Ti3InO6 (R3)

Ti3InO6 was built from Ru2O3 (P-1; itself made from V2O3 by substitution) by replacing Ru by Ti, then replacing 25% of the Ti by In in an ordered pattern.

Structure relaxed by PBE in a DFT program. Also run on that structure: r2SCAN. Relaxed separately: the machine-learned potential MACE-MPA-0.

Computing times, on virtual CPUs of a shared Intel Xeon (Granite Rapids) server
Method | k-points | One run
PBE | 7×7×7 | 1.7 min on 2 CPUs
r2SCAN | 7×7×7 | 3 min on 2 CPUs
HSE06 | 4×4×4 | 15 min on 2 CPUs
MACE-MPA-0 | n/a | under 1 s on 1 CPU
One run is the wall time to compute the 10-atom cell from scratch, at fixed geometry with those k-points, plus any analysis of its bands, orbitals and charges, which differs between methods.

The density of states is a broadened average over interpolated bands, and can be 20% or more from the value at the Fermi level itself. The spins were started parallel, and another order may lie lower.

The crystal is trigonal (R3). Its primitive cell in extended XYZ format, in Å:
10
Lattice="5.2509 -0.0388 -0.071 -2.5917 4.5672 0.0432 -2.5725 -1.5051 4.7857" pbc="T T T"
O 0.473 3.899 1.244
O -0.631 -0.859 3.578
O -2.975 1.028 3.613
O -2.05 2.238 1.275
O 0.365 0.687 1.24
O -0.17 2.115 3.578
In 1.366 -0.775 4.315
Ti -1.273 0.763 2.575
Ti -1.281 3.799 0.31
Ti 1.359 2.26 2.132

At 0 K, MACE-MPA-0 finds it unstable, with imaginary vibration in a supercell of 80 atoms (down to 78i cm⁻¹). Its PBE energy of mixing from Ti2O3 and In2O3 in the R-3c structure is +92 meV/atom.

Formation energy (eV/atom): PBE gives −2.455, MACE-MPA-0 gives −2.681
Spin moment per atom (μB): PBE gives 0.30, r2SCAN gives 0.30
Volume per atom (Å³): PBE gives 11.35, MACE-MPA-0 gives 11.28
Bulk modulus (GPa): MACE-MPA-0 gives 163
Density of states within 0.4 eV of E_F (states/eV per atom): PBE gives 0.57, r2SCAN gives 0.49

It has no band gap in PBE, and the states at the Fermi level are mainly Ti d.